Orthorhombic ZrVFe from first principles

The starting structure is Materials Project mp-1215261.

Method
VASP relaxed the atoms and the lattice in PBE, with PBE PAW potentials (V_pv, Fe_pv, Zr_sv), a 520 eV cutoff, Gaussian smearing of 0.1 eV and 6×6×2 k-points along the computed cell's own vectors. The spins are collinear and spin–orbit coupling is left out, so no moment has an orbital part. An atom's moment is the part within a sphere round it, so the atoms' moments needn't add up to the cell's. In a test, such moments on V to Ni lay typically 0.2 to 0.4 μB from measured ordered moments. In a test, a search of spin orders like the one below ended with antiparallel spins for three in four known antiferromagnets, and with parallel ones for seven in eight ferromagnets.

Computing times, on virtual CPUs of a shared Intel Xeon server
Method | k-points | Work | Runs | Total CPU time
PBE (VASP) | 6×6×2 | 1 cell of 24 atoms, relaxed | 9 | 20 h
A total includes any relaxation, mostly from another method's geometry, and further runs for band edges, spin states, other properties or references, whose cells and meshes can differ.

The PBE formation energy is against the pure elements, each relaxed by the same method, and has no fitted corrections. In a test on known compounds, such values lay typically 0.05 eV per atom from measured enthalpies, and over 0.18 in one case of ten. It doesn't show whether the crystal is stable against other compounds.

Results
Net spin moment of the 24-atom cell: PBE gives 0.00 μB
Formation energy: PBE gives −0.200 eV/atom
Volume: PBE gives 15.31 Å³ per atom

In PBE the state given has antiparallel spins that cancel, and no gap or one of under 0.1 eV. Its spins started with sizes of 2.5 μB on some of the V and 3 μB on some of the Fe. The cell was doubled to hold this order. The crystal was first relaxed from a start with parallel spins, and two other patterns of signs were then tried at that geometry. The lower lay 2 meV per atom of Fe or V below the first state, so it was relaxed in its turn and is the one given. The first had antiparallel spins that don't cancel, with a net moment of 4.89 μB for this cell. So small a difference leaves the true order open. The relaxation kept the symmetry of the atoms and their starting spins. Any distortions of under 0.02 Å were then averaged out.

Structure
The crystal is orthorhombic (Amm2). Its 24-atom cell in JSON:
{"lattice_angstrom": [[0.0, 2.5661, -4.3963], [0.0, -2.5661, -4.3963], [-16.2875, 0.0, 0.0]], "species": ["V", "V", "V", "V", "V", "V", "V", "V", "Fe", "Fe", "Fe", "Fe", "Fe", "Fe", "Fe", "Fe", "Zr", "Zr", "Zr", "Zr", "Zr", "Zr", "Zr", "Zr"], "fractional": [[0.66, 0.1661, 0.0], [0.1661, 0.66, 0.0], [0.0031, 0.0031, 0.8688], [0.0031, 0.0031, 0.6312], [0.66, 0.1661, 0.5], [0.1661, 0.66, 0.5], [0.0031, 0.0031, 0.3688], [0.0031, 0.0031, 0.1312], [0.828, 0.828, 0.75], [0.3412, 0.8302, 0.75], [0.8302, 0.3412, 0.75], [0.1646, 0.1646, 0.0], [0.828, 0.828, 0.25], [0.3412, 0.8302, 0.25], [0.8302, 0.3412, 0.25], [0.1646, 0.1646, 0.5], [0.3344, 0.3344, 0.8405], [0.6674, 0.6674, 0.9029], [0.6674, 0.6674, 0.5971], [0.3344, 0.3344, 0.6595], [0.3344, 0.3344, 0.3405], [0.6674, 0.6674, 0.4029], [0.6674, 0.6674, 0.0971], [0.3344, 0.3344, 0.1595]]}

Spin moments in μB, in the same order of atoms:
PBE: 0.00 0.00 −0.49 −0.49 0.00 0.00 0.49 0.49 1.36 1.31 1.31 0.00 −1.36 −1.31 −1.31 0.00 −0.14 −0.05 −0.05 −0.14 0.14 0.05 0.05 0.14